Relaxed structures: CuZr

Biaxial strain was applied to CuZr in the (111) plane. Positive strain is tensile. The atoms and the rest of the lattice relaxed, so that the only stress is the imposed one.

CuZr (Pm-3m), -2% biaxial strain in the (111) plane, relaxed in PBEsol (GPAW):
{"group": "R-3m", "cell": {"a": 4.469, "c": 5.711}, "sites": [["Cu", "3a", 0, 0, 0], ["Zr", "3b", 0, 0, 0.5]]}
